Relaxed structures from a DFT study of Mo on Zr's site in Pb2ZrTiO6 (R3m)

They can include metastable forms and reference structures, such as a clean host or a free molecule. Learned potentials proposed many of the starting structures, and made any amorphous part.

A periodic cell (1 Mo, 36 O, 12 Pb, 6 Ti and 5 Zr atoms, charge -4), relaxed in DD-RSH-CAM:
60
Lattice="5.7339 -6.621 -4.7477 -2.867 8.2762 -4.7477 5.7339 6.621 4.7477" pbc="T T T"
O 4.278 2.339 -7.568
Ti 2.891 1.672 -6.233
O 7.116 5.71 -5.375
O 2.981 3.286 -5.333
O 1.444 5.562 -5.344
O 4.36 5.711 -5.35
O 5.509 -1.608 -5.217
O 4.286 0.865 -5.247
O -0.003 7.725 -4.904
Pb 2.931 -1.695 -4.705
Pb 0.002 3.314 -4.723
Pb 5.697 3.324 -4.7
Zr 8.592 5.05 -3.951
Zr 2.853 4.991 -3.859
Zr 5.724 0.017 -3.839
O 7.222 -0.959 -2.855
O 7.146 4.034 -2.929
O 1.289 4.146 -2.86
O 4.452 4.193 -2.863
O 5.672 1.753 -2.769
O 2.839 6.664 -2.828
O 8.646 6.662 -2.834
O 1.476 8.958 -2.81
O 4.237 9.072 -2.832
O 7.244 9.074 -2.844
O 4.202 -0.789 -2.703
Pb 6.12 -3.461 -2.495
Pb -0.025 6.958 -2.489
Pb 2.462 11.364 -2.526
Pb 8.656 1.949 -2.449
Pb 2.894 1.516 -2.308
Pb 5.719 6.751 -2.349
Ti 2.891 -1.876 -1.455
Ti 8.581 -1.561 -1.476
Ti 5.763 3.417 -1.476
Ti -0.004 3.453 -1.461
Ti 2.828 8.254 -1.498
O 8.595 -0.047 -0.552
O 9.974 2.536 -0.601
O 7.218 2.559 -0.59
O 5.897 5.101 -0.597
O 4.312 7.471 -0.564
O 7.162 7.515 -0.567
O 2.763 9.856 -0.586
O 4.338 12.146 -0.605
O 1.432 7.444 -0.478
O 1.305 2.821 -0.446
O 4.436 2.855 -0.424
Pb 0.417 0.207 -0.12
Pb 5.315 0.166 -0.138
Pb 2.89 4.838 0.016
Mo 2.876 1.569 0.512
Zr 8.601 1.602 0.886
Zr 5.771 6.623 0.943
O 2.86 3.294 1.763
O 8.628 3.415 1.798
O 4.277 10.608 1.817
O 4.24 5.662 1.855
O 7.256 5.818 2.025
O 5.725 8.345 1.95

A periodic cell (36 O, 12 Pb, 6 Ti and 6 Zr atoms), relaxed in HSE06:
60
Lattice="5.7339 -6.621 -4.7477 -2.867 8.2762 -4.7477 5.7339 6.621 4.7477" pbc="T T T"
O 4.218 2.424 -7.621
Ti 2.855 1.644 -6.221
O 5.697 -1.673 -5.322
O 4.289 0.822 -5.314
O 2.867 3.293 -5.312
O 1.426 5.789 -5.315
O 4.308 5.762 -5.316
O 7.161 5.765 -5.32
Pb 5.722 -6.583 -4.734
Pb 2.899 -1.655 -4.743
Pb 5.706 3.325 -4.746
Pb 2.88 8.261 -4.735
Zr 5.759 -0.004 -3.856
Zr 2.854 4.946 -3.851
Zr 8.578 4.993 -3.87
O 4.206 -0.861 -2.88
O 7.241 -0.925 -2.857
O 5.687 1.737 -2.873
O 7.106 4.027 -2.87
O 1.308 4.105 -2.861
O 4.388 4.092 -2.869
O 2.883 6.702 -2.882
O 8.6 6.714 -2.867
O 1.514 9.023 -2.869
O 4.227 9.03 -2.863
O 7.247 9.052 -2.87
Pb 5.778 -3.308 -2.405
Pb 2.928 1.555 -2.426
Pb 8.64 1.846 -2.439
Pb -0.001 6.647 -2.398
Pb 5.675 6.655 -2.412
Ti 2.87 -1.688 -1.485
Ti 8.585 -1.621 -1.473
Ti 0.037 3.3 -1.481
Ti 5.724 3.306 -1.474
Ti 2.859 8.289 -1.48
O 2.87 -0.02 -0.583
O 4.31 2.464 -0.563
O 7.155 2.477 -0.565
O 10.03 2.471 -0.571
O 5.708 4.943 -0.565
O 1.439 7.419 -0.572
O 4.285 7.429 -0.566
O 7.17 7.439 -0.561
O 2.864 9.9 -0.566
O 4.318 12.39 -0.556
O 8.597 -0.048 -0.524
O 1.403 2.469 -0.55
Pb 2.897 4.967 0.018
Pb 5.702 9.945 0.005
Zr 2.873 1.642 0.885
Zr 8.595 1.66 0.886
Zr 5.739 6.621 0.894
O 2.88 3.375 1.868
O 8.611 3.412 1.871
O 4.233 5.695 1.881
O 7.241 5.728 1.882
O 5.726 8.365 1.877
O 4.323 10.643 1.867
Pb 5.677 3.37 2.33

A periodic cell (36 O, 12 Pb, 6 Ti and 6 Zr atoms), relaxed in DD-RSH-CAM:
60
Lattice="5.7339 -6.621 -4.7477 -2.867 8.2762 -4.7477 5.7339 6.621 4.7477" pbc="T T T"
O 4.22 2.428 -7.626
Ti 2.866 1.659 -6.222
O 5.714 -1.667 -5.33
O 4.291 0.831 -5.323
O 2.872 3.3 -5.32
O 1.427 5.797 -5.322
O 4.311 5.777 -5.324
O 7.162 5.775 -5.326
Pb 5.729 -6.576 -4.716
Pb 2.903 -1.644 -4.723
Pb -0.016 3.319 -4.723
Pb 5.718 3.341 -4.725
Pb 2.882 8.274 -4.718
Zr 8.589 5.003 -3.868
Zr 5.762 0.01 -3.848
Zr 2.862 4.96 -3.845
O 4.217 -0.86 -2.884
O 7.247 -0.915 -2.863
O 5.702 1.75 -2.873
O 7.11 4.042 -2.878
O 1.317 4.104 -2.868
O 4.394 4.098 -2.875
O 2.874 6.714 -2.884
O 8.599 6.722 -2.873
O 1.517 9.036 -2.876
O 4.222 9.047 -2.875
O 7.251 9.061 -2.877
Pb 5.786 -3.282 -2.379
Pb 2.914 1.571 -2.396
Pb 8.646 1.856 -2.416
Pb 0.011 6.662 -2.373
Pb 5.708 6.66 -2.38
Ti 2.873 -1.685 -1.488
Ti 8.595 -1.606 -1.474
Ti 0.039 3.316 -1.483
Ti 5.729 3.314 -1.477
Ti 2.867 8.288 -1.481
O 2.874 -0.013 -0.592
O 1.409 2.475 -0.565
O 4.318 2.476 -0.57
O 7.16 2.494 -0.574
O 10.038 2.485 -0.579
O 5.717 4.957 -0.578
O 1.442 7.435 -0.578
O 4.29 7.447 -0.576
O 7.173 7.455 -0.573
O 2.863 9.911 -0.583
O 4.32 12.404 -0.567
O 8.602 -0.038 -0.533
Pb 2.897 4.962 0.043
Zr 2.875 1.647 0.886
Zr 8.602 1.668 0.89
Zr 5.742 6.623 0.903
O 2.878 3.383 1.86
O 8.608 3.424 1.868
O 4.23 5.707 1.876
O 7.254 5.746 1.873
O 5.731 8.373 1.869
O 4.33 10.649 1.863
Pb 5.687 3.343 2.359

A periodic cell (1 Mo, 36 O, 12 Pb, 6 Ti and 5 Zr atoms, charge -3, net moment 3 μB), relaxed in HSE06:
60
Lattice="5.7339 -6.621 -4.7477 -2.867 8.2762 -4.7477 5.7339 6.621 4.7477" pbc="T T T"
O 4.184 2.422 -7.572
Ti 2.888 1.707 -6.268
O 5.73 -1.642 -5.362
O 4.271 0.803 -5.334
O 2.801 3.268 -5.31
O 4.273 5.642 -5.298
O 7.206 5.628 -5.318
O 1.404 5.756 -5.333
Pb 0.014 3.303 -4.751
Pb 5.736 3.498 -4.794
Pb 5.74 -6.583 -4.733
Pb 2.885 -1.663 -4.724
Zr 5.726 0.026 -3.895
Zr 2.838 5.04 -3.897
Zr 8.631 4.968 -3.905
O 4.225 -0.894 -2.904
O 7.201 -0.897 -2.918
O 5.69 1.716 -2.858
O 1.362 4.025 -2.897
O 4.289 4.031 -2.909
O 7.146 4.039 -2.924
O 2.814 6.714 -2.851
O 8.614 6.7 -2.916
O 4.246 8.994 -2.882
O 7.242 9.006 -2.896
O 1.531 9.089 -2.868
Pb 5.884 -3.271 -2.418
Pb 8.591 1.7 -2.371
Pb 2.972 1.834 -2.415
Pb 5.75 6.707 -2.396
Pb -0.021 6.795 -2.437
Ti 8.61 -1.62 -1.559
Ti 5.747 3.353 -1.561
Ti 2.855 -1.66 -1.491
Ti 0.01 3.335 -1.506
Ti 2.856 8.273 -1.5
O 8.706 0.018 -0.582
O 7.215 2.364 -0.551
O 10.052 2.501 -0.583
O 5.737 5.02 -0.606
O 4.291 7.447 -0.594
O 7.151 7.45 -0.618
O 1.412 7.476 -0.587
O 2.924 9.895 -0.589
O 4.322 12.388 -0.596
O 2.86 -0.085 -0.517
O 4.265 2.399 -0.518
O 1.391 2.499 -0.55
Pb 5.644 0.227 -0.028
Pb 2.903 4.878 0.029
Mo 2.827 1.621 0.757
Zr 8.585 1.66 0.87
Zr 5.769 6.614 0.86
O 2.846 3.375 1.845
O 8.619 3.404 1.843
O 4.291 5.68 1.818
O 7.275 5.74 1.848
O 5.718 8.356 1.859
O 4.412 10.686 1.851
Pb 5.536 3.264 2.302

A periodic cell (1 Mo, 36 O, 12 Pb, 6 Ti and 5 Zr atoms, charge -3, atomic moments summing to 1 μB), relaxed in r2SCAN:
60
Lattice="5.7339 -6.621 -4.7477 -2.867 8.2762 -4.7477 5.7339 6.621 4.7477" pbc="T T T"
O 4.292 2.371 -7.514
Ti 2.923 1.691 -6.323
O 5.867 -1.626 -5.318
O 4.221 0.702 -5.293
O 2.933 3.299 -5.298
O 1.378 5.655 -5.323
O 7.162 5.677 -5.299
O 4.272 5.807 -5.31
Pb 2.885 -1.628 -4.774
Pb 0.013 3.35 -4.799
Pb 5.737 3.376 -4.825
Zr 5.747 -0.005 -3.906
Zr 2.859 5.011 -3.907
Zr 8.616 4.958 -3.907
O 4.29 -0.979 -2.863
O 7.31 -0.757 -2.852
O 5.594 1.742 -2.886
O 1.44 3.941 -2.879
O 7.173 3.975 -2.882
O 4.38 4.139 -2.881
O -1.254 4.207 -2.892
O 2.723 6.705 -2.853
O 8.533 6.723 -2.908
O 4.305 8.923 -2.858
O 7.317 9.147 -2.899
O 1.576 9.176 -2.853
Pb 5.763 -3.346 -2.459
Pb -0.023 6.735 -2.458
Pb 8.602 1.629 -2.435
Pb 2.92 1.785 -2.436
Pb 5.718 6.701 -2.414
Ti 8.583 -1.692 -1.575
Ti 5.743 3.329 -1.562
Ti 2.848 -1.647 -1.518
Ti 0.017 3.313 -1.512
Ti 2.839 8.292 -1.546
O 8.834 0.012 -0.57
O 7.116 2.287 -0.563
O 9.971 2.599 -0.573
O 5.815 4.966 -0.568
O 4.237 7.327 -0.562
O 7.095 7.518 -0.603
O 1.354 7.561 -0.552
O 2.987 9.923 -0.554
O 4.262 12.452 -0.587
O 2.953 -0.069 -0.492
O 1.35 2.43 -0.503
O 4.246 2.494 -0.529
Pb 5.612 0.177 -0.064
Pb 2.893 4.878 -0.04
Mo 2.823 1.628 0.765
Zr 8.577 1.655 0.838
Zr 5.746 6.636 0.839
O 8.527 3.4 1.84
O 2.798 3.378 1.872
O 4.307 5.626 1.869
O 7.315 5.842 1.861
O 5.619 8.353 1.896
Pb 5.567 3.276 2.275
Pb 5.651 6.614 4.656

A periodic cell (1 Mo, 36 O, 12 Pb, 6 Ti and 5 Zr atoms, charge +2), relaxed in HSE06:
60
Lattice="5.7339 -6.621 -4.7477 -2.867 8.2762 -4.7477 5.7339 6.621 4.7477" pbc="T T T"
O 4.382 2.511 -7.803
Ti 2.79 1.605 -6.177
O 5.754 -1.674 -5.328
O 4.296 0.843 -5.348
O 2.882 3.297 -5.342
O 1.423 5.82 -5.311
O 4.303 5.81 -5.349
O 7.137 5.799 -5.325
Pb 5.733 3.303 -4.762
Pb 2.897 -1.675 -4.733
Pb 0.012 3.34 -4.707
Zr 5.748 0.009 -3.872
Zr 2.883 4.971 -3.879
Zr 8.602 4.974 -3.878
O 1.337 9.156 -3.044
O 4.232 -0.877 -2.869
O 7.268 -0.92 -2.895
O 5.763 1.753 -2.869
O 1.358 4.099 -2.87
O 4.388 4.106 -2.86
O 2.831 6.753 -2.894
O 8.583 6.753 -2.888
O 4.158 9.074 -2.865
O 7.292 9.071 -2.871
O 7.091 4.109 -2.838
Pb 5.655 -3.26 -2.413
Pb 2.87 1.683 -2.433
Pb 8.549 1.822 -2.423
Pb 0.025 6.536 -2.416
Pb 5.794 6.492 -2.439
Ti 2.87 -1.607 -1.459
Ti 8.599 -1.561 -1.454
Ti 0.007 3.274 -1.462
Ti 5.705 3.301 -1.457
Ti 2.965 8.235 -1.447
O 2.872 0.066 -0.57
O 1.476 2.448 -0.555
O 4.244 2.451 -0.559
O 7.147 2.485 -0.551
O 5.713 4.948 -0.564
O 1.449 7.44 -0.609
O 2.843 9.913 -0.576
O 8.592 -0.004 -0.53
O 10.047 2.49 -0.534
O 4.274 7.416 -0.526
O 7.168 7.422 -0.535
O 4.309 12.441 -0.55
Pb 5.781 -0.018 -0.062
Pb 11.411 -0.01 -0.052
Pb 2.848 5.032 -0.07
Mo 2.86 1.661 0.849
Zr 8.598 1.66 0.941
Zr 5.72 6.596 0.941
O 2.843 3.209 1.712
O 8.595 3.406 1.91
O 4.21 5.649 1.879
O 7.238 5.722 1.907
O 5.736 8.357 1.902
O 4.364 10.696 1.895
Pb 5.82 3.345 2.338

A periodic cell (1 Mo, 36 O, 12 Pb, 6 Ti and 5 Zr atoms, charge -3, net moment 1 μB), relaxed in DD-RSH-CAM:
60
Lattice="5.7339 -6.621 -4.7477 -2.867 8.2762 -4.7477 5.7339 6.621 4.7477" pbc="T T T"
O 4.179 2.398 -7.565
Pb 2.915 4.93 -7.138
Ti 2.901 1.699 -6.286
O 5.727 -1.64 -5.363
O 1.444 5.77 -5.366
O 4.282 0.827 -5.342
O 2.81 3.291 -5.343
O 4.284 5.682 -5.332
O 7.289 5.751 -5.314
Pb 2.915 -1.673 -4.703
Pb 0.022 3.295 -4.725
Pb 5.742 3.396 -4.727
Pb 8.486 8.262 -4.745
Zr 5.741 0.01 -3.903
Zr 2.843 5.045 -3.892
Zr 8.639 4.969 -3.9
O 4.228 -0.873 -2.924
O 7.225 -0.85 -2.913
O 5.721 1.744 -2.911
O 4.287 4.033 -2.933
O 1.355 4.053 -2.924
O 7.115 4.104 -2.939
O 2.831 6.719 -2.855
O 8.595 6.703 -2.896
O 1.515 9.045 -2.888
O 4.213 9.021 -2.87
O 7.248 9.029 -2.883
Pb 2.925 1.801 -2.38
Pb 5.784 6.67 -2.358
Pb -0.007 6.846 -2.434
Pb 2.602 11.486 -2.428
Pb 8.616 1.636 -2.325
Ti 5.743 3.351 -1.563
Ti 2.84 -1.677 -1.498
Ti 8.581 -1.673 -1.55
Ti -0.001 3.352 -1.509
Ti 2.875 8.259 -1.506
O 2.878 -0.089 -0.559
O 8.78 0.086 -0.556
O 1.414 2.525 -0.597
O 10.075 2.531 -0.578
O 5.701 5.031 -0.603
O 7.155 7.447 -0.612
O 1.409 7.475 -0.61
O 4.288 7.468 -0.591
O 2.863 9.907 -0.61
O 4.375 12.372 -0.566
O 4.27 2.354 -0.542
O 7.222 2.38 -0.547
Pb 5.6 0.215 -0.025
Pb 2.892 4.865 0.059
Mo 2.808 1.608 0.75
Zr 8.556 1.648 0.88
Zr 5.769 6.603 0.874
O 2.93 3.356 1.829
O 8.666 3.415 1.839
O 4.246 5.73 1.835
O 4.413 10.676 1.846
O 7.266 5.718 1.855
O 5.738 8.355 1.854
